Crystal record: RbMgAgTe2 (Cmme)

RbMgAgTe2 was built from RbMgAuTe2 (Cmme) by replacing Au by Ag.

Method
We optimised the atoms and lattice with plane-wave r2SCAN in VASP, keeping the symmetry. We then ran the hybrid HSE06 (VASP) on the result. For comparison we relaxed it with PBEsol (GPAW).

Computing times, on virtual CPUs of a shared Intel Xeon server
Method | k-points | One run
r2SCAN (VASP) | 5×5×5 | not given
PBEsol (GPAW) | 5×5×5 | 3.6 min on 6 CPUs
MS2 (VASP) | 5×5×5 | not given
HSE06 (VASP) | 6×6×6 | not given
DD-r2SCANH (VASP) | 3×3×3 | not given
One run is the wall time to compute the 10-atom cell from scratch, at fixed geometry with those k-points, plus any analysis of its bands, orbitals and charges, which differs between methods. HSE06 (VASP) takes its exact exchange from every second k-point along each axis. One run of DD-r2SCANH (VASP) leaves out the run for its permittivity.

A machine-learned potential finds that this structure, once disturbed, distorts and gains at least 33 meV per atom. Spin-orbit coupling is left out of the properties listed below, though the crystal holds Te.

Structure
The crystal is orthorhombic (Cmme). Its primitive cell in JSON:
{"lattice_angstrom": [[3.3156, -7.7341, 0.0], [3.3156, 7.7341, 0.0], [0.0, 0.0, 6.8058]], "species": ["Mg", "Mg", "Rb", "Rb", "Te", "Te", "Te", "Te", "Ag", "Ag"], "fractional": [[0.25, 0.25, 0.0], [0.75, 0.75, 0.0], [0.75, 0.25, 0.2655], [0.25, 0.75, 0.7345], [0.8857, 0.1143, 0.7871], [0.1143, 0.8857, 0.2129], [0.6143, 0.3857, 0.7871], [0.3857, 0.6143, 0.2129], [0.0, 0.0, 0.5], [0.5, 0.5, 0.5]]}

Stability
At 0 K, the machine-learned potential PET-MAD-S 1.6 finds it unstable, with imaginary vibration at the zone centre (down to 29i cm⁻¹).

Properties
Band gap (eV): r2SCAN gives 2.59, HSE06 gives 2.93, PBEsol gives 2.07
Formation energy (eV/atom): r2SCAN gives −0.875, PBEsol gives −0.678
Volume per atom (Å³): r2SCAN gives 34.90, PBEsol gives 33.08
Harmonic-mean hole mass (m_e): r2SCAN gives 0.64

In r2SCAN the gap is nearly direct; the valence edge is mainly Ag d, Te p and Ag s.